W4Ru3Ir (Fmm2)

This crystal was modelled from WIr (Pmma) by replacing 75% of the Ir by Ru in an ordered pattern.

Method
VASP relaxed the cell in r2SCAN, with PBE PAW potentials (Ru_pv, W_sv, Ir), a 450 eV cutoff, Gaussian smearing of 0.1 eV. A copy was also relaxed with the machine-learned potential PET-OMAD-S.

Computing times, on virtual CPUs of a shared AMD EPYC server
Method | k-points | One run
r2SCAN (VASP) | 9×9×9 | not given
PET-OMAD-S | n/a | under 1 s on 1 CPU
PBEsol+DMFT (w2dynamics) | 8×8×8 | 21 min on 8 CPUs
One run is the wall time to compute the 8-atom cell from scratch, at fixed geometry with those k-points, plus any analysis of its bands, orbitals and charges, which differs between methods. DMFT's k-points and times are for primitive cells, which can have fewer atoms, and one run covers its bands and all the iterations of its loop.

The density of states is a broadened average over interpolated bands, and can be 20% or more from the value at the Fermi level itself.

Properties
Formation energy (eV/atom): r2SCAN gives 0.004, PET-OMAD-S gives −0.050
Volume per atom (Å³): r2SCAN gives 14.83, PET-OMAD-S gives 14.55
Bulk modulus (GPa): PET-OMAD-S gives 314
Density of states within 0.4 eV of E_F (states/eV per atom): r2SCAN gives 0.93

It has no band gap in r2SCAN, and the states at the Fermi level are mainly W d and Ru d. Dynamical mean-field theory (PBEsol+DMFT in w2dynamics; U = 4.7 eV and J = 0.62 eV on Ru d) describes the paramagnet at 600 K. Such results depend on U and J. The paramagnet is a Fermi liquid. It has a mass enhancement of 1.1 and no large unscreened d moment.

Stability
At 0 K, PET-OMAD-S finds no imaginary vibration in a supercell of 64 atoms.

Structure
The crystal is orthorhombic (Fmm2). Its primitive cell in extended XYZ format, in Å:
8
Lattice="-4.4403 2.8032 0 4.4403 2.8032 0 0 -2.8032 -4.7665" pbc="T T T"
W -1.11 0 -3.903
W 3.33 0 -3.903
W 1.11 2.807 -0.871
W -3.33 2.8 -0.871
Ru -1.112 1.402 -1.5
Ru 3.332 1.402 -1.5
Ru -3.33 1.402 -3.288
Ir 1.11 1.402 -3.229